Relaxed structures: TaIrSi

In TaIrSi, one Ir atom in 8 was replaced by Pb or Bi. All runs used one cell of 24 atoms, in which the atoms and the lattice relaxed.

Pb substituting for Ir in TaIrSi (Pnma), 1 in 8, relaxed in r2SCAN:
24
Lattice="-6.4314 3.8128 -0.0037 6.4314 3.8128 0.0037 -0.0045 3.8128 -7.3884" pbc="T T T"
Pb -2.283 8.579 -6.889
Ir 4.158 8.579 -6.89
Si 1.762 8.579 -6.453
Si 1.523 4.766 -6.45
Ta -0.168 6.708 -6.116
Ta -0.168 10.449 -6.116
Ta 3.053 6.637 -4.898
Ta -3.379 6.708 -4.901
Si -1.49 4.766 -4.648
Si -1.383 8.579 -4.413
Ir 0.917 4.766 -4.172
Ir 1.008 8.579 -4.165
Ir -0.911 2.896 -3.22
Ir -0.911 6.636 -3.22
Si 1.489 2.865 -2.765
Si 1.489 6.667 -2.765
Ta -3.012 4.766 -2.521
Ta 3.315 4.766 -2.468
Ta 0.232 0.953 -1.293
Ta 0.098 4.766 -1.253
Si -1.716 2.718 -1.03
Si -1.716 6.814 -1.03
Ir -4.196 2.832 -0.494
Ir 2.236 2.887 -0.49

Pb substituting for Ir in TaIrSi (Pnma), 1 in 8, relaxed in PBEsol:
24
Lattice="-6.3925 3.8124 0.0006 6.3925 3.8124 -0.0006 0.0004 3.8124 -7.3656" pbc="T T T"
Pb -2.267 8.578 -6.873
Ir 4.139 8.578 -6.876
Si 1.504 4.765 -6.436
Si 1.75 8.578 -6.433
Ta -0.165 6.713 -6.087
Ta -0.165 10.442 -6.087
Ta 3.032 6.636 -4.895
Ta -3.361 6.707 -4.895
Si -1.486 4.765 -4.635
Si -1.384 8.578 -4.398
Ir 0.919 4.765 -4.153
Ir 1.01 8.578 -4.146
Ir -0.905 2.899 -3.219
Ir -0.905 6.631 -3.219
Si 1.489 2.865 -2.756
Si 1.489 6.666 -2.756
Ta -2.991 4.765 -2.507
Ta 3.3 4.765 -2.448
Ta 0.232 0.953 -1.3
Ta 0.108 4.765 -1.258
Si -1.696 2.719 -1.025
Si -1.696 6.812 -1.025
Ir -4.17 2.831 -0.48
Ir 2.223 2.887 -0.481

Pb substituting for Ir in TaIrSi (Pnma), 1 in 8, relaxed in r2SCAN+SOC:
24
Lattice="-6.4239 3.8129 -0.0062 6.4239 3.8129 0.0062 -0.0074 3.8129 -7.3825" pbc="T T T"
Pb -2.266 8.579 -6.877
Ir 4.145 8.579 -6.881
Si 1.532 4.766 -6.447
Si 1.75 8.579 -6.448
Ta -0.17 6.697 -6.113
Ta -0.17 10.461 -6.113
Ta 3.047 6.634 -4.897
Ta -3.376 6.711 -4.903
Si -1.497 4.766 -4.642
Si -1.385 8.579 -4.403
Ir 0.913 4.766 -4.171
Ir 1.001 8.579 -4.166
Ir -0.911 2.897 -3.216
Ir -0.911 6.635 -3.216
Si 1.487 2.864 -2.766
Si 1.487 6.668 -2.766
Ta -3.013 4.766 -2.515
Ta 3.306 4.766 -2.462
Ta 0.233 0.953 -1.29
Ta 0.101 4.766 -1.252
Si -1.716 2.718 -1.028
Si -1.716 6.814 -1.028
Ir -4.193 2.83 -0.497
Ir 2.231 2.889 -0.491

Pb substituting for Ir in TaIrSi (Pnma), 1 in 8, relaxed in HSE06:
24
Lattice="-6.4205 3.8055 -0.0039 6.4205 3.8055 0.0039 -0.0047 3.8055 -7.3634" pbc="T T T"
Pb -2.268 8.562 -6.863
Ir 4.141 8.562 -6.871
Si 1.539 4.757 -6.419
Si 1.755 8.562 -6.438
Ta -0.164 6.68 -6.098
Ta -0.164 10.445 -6.098
Ta 3.051 6.616 -4.884
Ta -3.37 6.703 -4.888
Si -1.493 4.757 -4.631
Si -1.378 8.562 -4.393
Ir 0.903 4.757 -4.152
Ir 0.994 8.562 -4.154
Ir -0.907 2.887 -3.209
Ir -0.907 6.627 -3.209
Si 1.484 2.856 -2.759
Si 1.484 6.657 -2.759
Ta -3.004 4.757 -2.51
Ta 3.301 4.757 -2.457
Ta 0.231 0.951 -1.281
Ta 0.086 4.757 -1.256
Si -1.714 2.714 -1.026
Si -1.714 6.8 -1.026
Ir -4.181 2.828 -0.492
Ir 2.239 2.88 -0.489

Pb substituting for Ir in TaIrSi (Pnma), 1 in 8, relaxed in HSEsol:
24
Lattice="-6.3806 3.7862 -0.0024 6.3806 3.7862 0.0024 -0.0031 3.7862 -7.3226" pbc="T T T"
Pb -2.256 8.519 -6.83
Ir 4.117 8.519 -6.837
Si 1.526 4.733 -6.385
Si 1.742 8.519 -6.401
Ta -0.163 6.649 -6.061
Ta -0.163 10.388 -6.061
Ta 3.03 6.584 -4.861
Ta -3.35 6.668 -4.864
Si -1.484 4.733 -4.606
Si -1.372 8.519 -4.375
Ir 0.899 4.733 -4.127
Ir 0.99 8.519 -4.126
Ir -0.902 2.871 -3.194
Ir -0.902 6.594 -3.194
Si 1.478 2.843 -2.741
Si 1.478 6.623 -2.741
Ta -2.985 4.733 -2.492
Ta 3.285 4.733 -2.443
Ta 0.229 0.947 -1.278
Ta 0.089 4.733 -1.251
Si -1.7 2.702 -1.02
Si -1.7 6.764 -1.02
Ir -4.152 2.815 -0.484
Ir 2.228 2.864 -0.481

Bi substituting for Ir in TaIrSi (Pnma), 1 in 8, relaxed in r2SCAN:
24
Lattice="-6.4437 3.8227 -0.0508 6.4437 3.8227 0.0508 -0.0588 3.8227 -7.3962" pbc="T T T"
Bi -2.391 8.601 -6.896
Ir 4.122 8.601 -6.858
Si 1.369 4.778 -6.487
Si 1.744 8.601 -6.432
Ta -0.233 6.802 -6.118
Ta -0.233 10.4 -6.118
Ta -3.385 6.721 -4.927
Ta 3.059 6.658 -4.876
Si -1.495 4.778 -4.676
Si -1.364 8.601 -4.406
Ir 0.911 4.778 -4.208
Ir 1.029 8.601 -4.129
Ir -0.926 2.916 -3.226
Ir -0.926 6.641 -3.226
Si 1.472 2.887 -2.761
Si 1.472 6.67 -2.761
Ta -3.022 4.778 -2.533
Ta 3.295 4.778 -2.457
Ta 0.226 0.956 -1.306
Ta 0.065 4.778 -1.221
Si -1.735 2.706 -1.048
Si -1.735 6.851 -1.048
Ir -4.233 2.814 -0.545
Ir 2.211 2.92 -0.494

Bi substituting for Ir in TaIrSi (Pnma), 1 in 8, relaxed in PBEsol:
24
Lattice="-6.4035 3.8232 -0.0406 6.4035 3.8232 0.0406 -0.0468 3.8232 -7.3737" pbc="T T T"
Bi -2.363 8.602 -6.882
Ir 4.11 8.602 -6.846
Si 1.367 4.779 -6.47
Si 1.736 8.602 -6.413
Ta -0.223 6.799 -6.091
Ta -0.223 10.405 -6.091
Ta -3.365 6.725 -4.917
Ta 3.038 6.656 -4.877
Si -1.49 4.779 -4.658
Si -1.366 8.602 -4.391
Ir 0.915 4.779 -4.187
Ir 1.029 8.602 -4.116
Ir -0.917 2.919 -3.225
Ir -0.917 6.639 -3.225
Si 1.475 2.886 -2.753
Si 1.475 6.672 -2.753
Ta -2.998 4.779 -2.515
Ta 3.284 4.779 -2.438
Ta 0.229 0.956 -1.312
Ta 0.077 4.779 -1.231
Si -1.712 2.707 -1.042
Si -1.712 6.851 -1.042
Ir -4.205 2.814 -0.525
Ir 2.198 2.921 -0.485

Bi substituting for Ir in TaIrSi (Pnma), 1 in 8, relaxed in r2SCAN+SOC:
24
Lattice="-6.4388 3.8231 -0.0551 6.4388 3.8231 0.0551 -0.0636 3.8231 -7.3926" pbc="T T T"
Bi -2.379 8.602 -6.885
Ir 4.114 8.602 -6.849
Si 1.373 4.779 -6.485
Si 1.735 8.602 -6.429
Ta -0.237 6.799 -6.116
Ta -0.237 10.405 -6.116
Ta -3.387 6.722 -4.93
Ta 3.052 6.659 -4.875
Si -1.5 4.779 -4.673
Si -1.366 8.602 -4.399
Ir 0.907 4.779 -4.207
Ir 1.027 8.602 -4.127
Ir -0.928 2.916 -3.224
Ir -0.928 6.642 -3.224
Si 1.468 2.888 -2.76
Si 1.468 6.67 -2.76
Ta -3.024 4.779 -2.529
Ta 3.287 4.779 -2.455
Ta 0.229 0.956 -1.302
Ta 0.065 4.779 -1.22
Si -1.737 2.705 -1.048
Si -1.737 6.853 -1.048
Ir -4.234 2.811 -0.552
Ir 2.205 2.924 -0.497

Bi substituting for Ir in TaIrSi (Pnma), 1 in 8, relaxed in HSE06:
24
Lattice="-6.4324 3.8169 -0.0556 6.4324 3.8169 0.0556 -0.0643 3.8169 -7.3666" pbc="T T T"
Bi -2.386 8.588 -6.865
Ir 4.1 8.588 -6.835
Si 1.37 4.771 -6.455
Si 1.735 8.588 -6.408
Ta -0.236 6.789 -6.096
Ta -0.236 10.387 -6.096
Ta 3.054 6.639 -4.858
Ta -3.378 6.72 -4.914
Si -1.498 4.771 -4.661
Si -1.356 8.588 -4.387
Ir 0.895 4.771 -4.187
Ir 1.02 8.588 -4.108
Ir -0.926 2.908 -3.213
Ir -0.926 6.634 -3.213
Si 1.466 2.881 -2.75
Si 1.466 6.661 -2.75
Ta -3.015 4.771 -2.52
Ta 3.282 4.771 -2.446
Ta 0.224 0.954 -1.296
Ta 0.05 4.771 -1.219
Si -1.735 2.704 -1.042
Si -1.735 6.838 -1.042
Ir -4.219 2.809 -0.547
Ir 2.213 2.917 -0.491

Bi substituting for Ir in TaIrSi (Pnma), 1 in 8, relaxed in HSEsol:
24
Lattice="-6.3898 3.798 -0.0502 6.3898 3.798 0.0502 -0.058 3.798 -7.3254" pbc="T T T"
Bi -2.363 8.546 -6.831
Ir 4.078 8.546 -6.803
Si 1.37 4.748 -6.417
Si 1.724 8.546 -6.372
Ta -0.231 6.752 -6.06
Ta -0.231 10.339 -6.06
Ta -3.355 6.689 -4.887
Ta 3.034 6.604 -4.837
Si -1.49 4.748 -4.633
Si -1.349 8.546 -4.366
Ir 0.892 4.748 -4.159
Ir 1.014 8.546 -4.086
Ir -0.918 2.894 -3.198
Ir -0.918 6.602 -3.198
Si 1.461 2.866 -2.734
Si 1.461 6.629 -2.734
Ta -2.993 4.748 -2.501
Ta 3.267 4.748 -2.432
Ta 0.222 0.95 -1.292
Ta 0.056 4.748 -1.218
Si -1.72 2.692 -1.035
Si -1.72 6.803 -1.035
Ir -4.188 2.796 -0.534
Ir 2.201 2.901 -0.484
